Crystal record: Ge2TiF8 (C2/m)

Ge2TiF8 was modelled from Sn2HfF8 (C2/m) by replacing Hf by Ti, then replacing Sn by Ge.

How was it computed?
The geometry is from rVV10 (our DFT code, 420 eV cutoff) under symmetry constraints. Single-point runs followed with the hybrid HSE06 (our DFT code) and TASK (VASP).

Computing times, on virtual CPUs of a shared AMD EPYC server
Method | k-points | One run
rVV10 (our DFT code) | 4×4×5 | 25 s on 1 CPU
TASK (VASP) | 4×4×5 | not given
DSH (VASP) | 2×2×3 | not given
HSE06 (our DFT code) | 2×2×3 | 32 s on 1 CPU
HSE06+BSE (VASP) | 4×4×5 | not given
One run is the wall time to compute the 11-atom cell from scratch, at fixed geometry with those k-points, plus any analysis of its bands, orbitals and charges, which differs between methods. One run of DSH (VASP) leaves out the run for its permittivity. The time of a method with +BSE in its name includes its semilocal bands and screening, but not the run whose gap it borrows.

TASK is a meta-GGA for band gaps, whose exchange depends strongly on the kinetic energy density, with LDA correlation. The geometry comes from the rVV10 functional, which tends to make lattice constants too large, by up to about 3%.

Where are the atoms?
{"space_group": "C2/m (No. 12)", "abc_angstrom": [9.593, 7.181, 4.909], "angles": [90, 108, 90], "sites": [["F", "4i", 0.1232, 0, 0.7657], ["F", "4i", 0.4051, 0, 0.1338], ["F", "8j", 0.1206, 0.1868, 0.2324], ["Ge", "4i", 0.6513, 0, 0.2827], ["Ti", "2a", 0, 0, 0]]}

Ti has 6 F at 1.89 to 1.90 Å; Ge has 5 F at 1.95 to 2.27 Å.

What does the calculation predict?
Property | Method and value
Band gap (eV) | rVV10 gives 2.60, HSE06 gives 3.83, TASK gives 3.27
Formation energy (eV/atom) | rVV10 gives −2.808
Volume per atom (Å³) | rVV10 gives 14.62
Harmonic-mean hole mass (m_e) | rVV10 gives 1.19, TASK gives 1.30
Highest TO phonon at Γ (cm⁻¹) | rVV10 gives 576

In rVV10 the gap is direct; the valence edge is mainly F p and Ge s; the conduction edge is mainly Ti d. The hybrid DSH in the program VASP disagrees on the band gap, giving 5.72 eV. r2SCAN+rVV10 in our DFT code has no result, as it relaxes the parent to another structure. r2SCAN+rVV10 in the program VASP has no result, as it relaxes the parent to another structure. Excitons were added by the Bethe-Salpeter equation (HSE06+BSE, in VASP), on r2SCAN bands moved rigidly to the gap of HSE06. In tests, such excitons' binding energies lay 10 to 90% above those of published calculations. The ions are held still. In a polar crystal their screening weakens the real binding, at times severalfold if it is well under 1 eV. The equation's k-mesh and limited bands can put its refractive index 5% off, or 10% near the absorption edge. HSE06's gap is often 1 to 3 eV too narrow in a wide-gap crystal, and about 1 eV in a thin film, which puts the excitons too low by as much, and an index up to 15% too high. In HSE06+BSE, the lowest direct exciton's binding energy is 1.11 eV, the lowest bright exciton's energy is 2.73 eV and the mean refractive index at 589 nm is 1.97. The binding energy counts from the smallest direct gap, and that exciton is bright.

What is known of its stability?
At 0 K, rVV10 finds almost no stiffness against one strain.